LaSc3As4Se4 (Pm)

This crystal was modelled from ScAsTe (Pnma) by replacing 25% of the Sc by La in an ordered pattern, then replacing Te by Se.

How was it computed?
The geometry is from HSE06 (VASP, 450 eV cutoff) under symmetry constraints. Values from r2SCAN (VASP) and the machine-learned potential MACE-MPA-0 follow a separate relaxation.

Computing times, on virtual CPUs of a shared Intel Xeon server
Method | k-points | One run
HSE06 (VASP) | 3×4×2 | not given
r2SCAN (VASP) | 4×7×3 | not given
SCAN (GPAW) | 4×7×3 | 15 min on 4 CPUs
M08-SO (VASP) | 2×4×2 | not given
MACE-MPA-0 | n/a | under 1 s on 1 CPU
One run is the wall time to compute the 12-atom cell from scratch, at fixed geometry with those k-points, plus any analysis of its bands, orbitals and charges, which differs between methods. Semilocal runs correct the energies, forces and stresses of HSE06 (VASP) for a coarse k-mesh, and a single run's time leaves them out.

The HSE06 k-mesh is coarse, which can put its gap about 0.05 eV off.

Where are the atoms?
data_LaSc3As4Se4
_symmetry_space_group_name_H-M 'Pm'
_symmetry_Int_Tables_number 6
_cell_length_a 7.072
_cell_length_b 3.776
_cell_length_c 9.464
_cell_angle_alpha 90
_cell_angle_beta 90.47
_cell_angle_gamma 90
loop_
_atom_site_label
_atom_site_fract_x
_atom_site_fract_y
_atom_site_fract_z
La1 0.7193 0 0.6573
Sc1 0.2835 0.5 0.328
Sc2 0.7816 0.5 0.1634
Sc3 0.2165 0 0.8457
As1 0.5985 0 0.9684
As2 0.3921 0.5 0.0457
As3 0.9143 0.5 0.4444
As4 0.1182 0 0.5313
Se1 0.5736 0 0.3389
Se2 0.3906 0.5 0.6679
Se3 0.9318 0.5 0.8576
Se4 0.0798 0 0.1515

What is known of its stability?
At 0 K, MACE-MPA-0 finds no imaginary vibration in a supercell of 24 atoms.

What does the calculation predict?
Property | Method and value
Band gap (eV) | HSE06 gives 0.38, r2SCAN gives 0.20
Formation energy (eV/atom) | HSE06 gives −1.438, r2SCAN gives −1.439, MACE-MPA-0 gives −1.246
Volume per atom (Å³) | HSE06 gives 21.06, r2SCAN gives 21.42, MACE-MPA-0 gives 21.64
Bulk modulus (GPa) | MACE-MPA-0 gives 67

M08-SO typically makes a semiconductor's gap 1.7 eV too wide. The hybrid M08-SO in the program VASP disagrees on the band gap, giving 2.42 eV. TASK in the program GPAW has no result, as it didn't converge within the allowed steps.